Relaxed structures: LaBiGa2O6

One point defect at a time was put into LaBiGa2O6: Ga vacancy (site 1 of 2); Bi-on-Ga antisite (site 1 of 2); Ga vacancy (site 2 of 2). The perfect cell has 30 atoms. Its lattice was held, and the atoms relaxed.

A neutral Ga vacancy (site 1 of 2) in LaBiGa2O6 (R3), 30-atom cell, spin-polarized, relaxed in PBE (VASP):
29
Lattice="-5.5976 0 0 2.7988 -4.8477 0 0 0 13.6542" pbc="T T T"
Bi 0 -3.232 0.735
O -3.202 -3.259 1.111
O -1.174 -1.144 1.111
O -4.02 -0.445 1.111
Ga -2.799 -1.616 2.069
La 0 0 3.191
O -1.699 -2.762 3.411
O -4.341 -1.995 3.411
O -2.356 -0.09 3.411
Ga 0 -3.232 4.395
Bi -2.799 -1.616 5.181
O -0.905 -4.57 5.606
O 1.611 -3.346 5.606
O -0.706 -1.779 5.606
La 0 -3.232 7.597
O -2.312 -3.207 8.139
O -4.42 -1.242 8.139
O -1.665 -0.399 8.139
Ga -2.799 -1.616 9.119
Bi 0 0 9.459
O -3.862 -2.941 10.355
O -1.12 -1.874 10.355
O -3.415 -0.033 10.355
Ga 0 -3.232 11.275
La -2.799 -1.616 12.413
O 1.098 -4.349 12.635
O -1.516 -3.625 12.635
O 0.418 -1.722 12.635
Ga 0 0 13.537

A neutral Bi-on-Ga antisite (site 1 of 2) in LaBiGa2O6 (R3), 30-atom cell, relaxed in PBE (VASP):
30
Lattice="-5.5976 0 0 2.7988 -4.8477 0 0 0 13.6542" pbc="T T T"
O -3.167 -3.141 0.844
Bi 0.075 -3.156 0.903
O -4.081 -0.429 1.056
O -1.267 -1.065 1.175
Ga -2.913 -1.597 2.141
O 0.995 -2.424 2.866
La 2.725 -4.828 3.007
O -1.894 -2.717 3.423
O -2.862 -0.137 3.555
Ga 0.039 -3.185 4.382
O -0.275 -1.292 4.843
Bi -2.523 -1.718 5.336
O 1.625 -3.465 5.468
O -1.063 -3.421 5.983
Bi -5.46 -0.077 6.695
O -1.763 -0.651 7.82
La 0.042 -3.33 8.187
O -4.44 -1.339 8.327
O -2.46 -3.434 8.403
Ga -2.736 -1.671 9.173
Bi -2.65 -4.802 10.236
O -0.299 -4.81 10.19
O -1.124 -2.064 10.289
O -3.885 -2.749 10.52
Ga 0.033 -3.26 11.389
O -1.67 -3.868 12.296
La -2.792 -1.673 12.462
O 1.095 -4.444 12.58
O 0.282 -1.772 12.69
Ga -0.027 -0.004 13.521

A neutral Ga vacancy (site 2 of 2) in LaBiGa2O6 (R3), 30-atom cell, spin-polarized, relaxed in PBE (VASP):
29
Lattice="-5.5976 0 0 2.7988 -4.8477 0 0 0 13.6542" pbc="T T T"
Bi 0 -3.232 0.38
O -3.61 -3.071 1.213
O -1.133 -1.591 1.213
O -3.653 -0.186 1.213
Ga -2.799 -1.616 2.25
La 0 0 2.855
O -1.756 -2.815 3.591
O -4.359 -1.919 3.591
O -2.281 -0.113 3.591
Ga 0 -3.232 4.496
Bi -2.799 -1.616 5.333
O -1.109 -4.418 5.75
O 1.582 -3.599 5.75
O -0.473 -1.679 5.75
Ga 0 0 6.676
La 0 -3.232 7.83
O -2.399 -3.316 8.015
O -4.471 -1.112 8.015
O -1.527 -0.419 8.015
Ga -2.799 -1.616 8.986
Bi 0 0 9.834
O -3.963 -2.817 10.142
O -1.177 -2.024 10.142
O -3.257 -0.007 10.142
Ga 0 -3.232 11.183
La -2.799 -1.616 12.404
O 1.028 -4.373 12.498
O -1.503 -3.551 12.498
O 0.475 -1.771 12.498
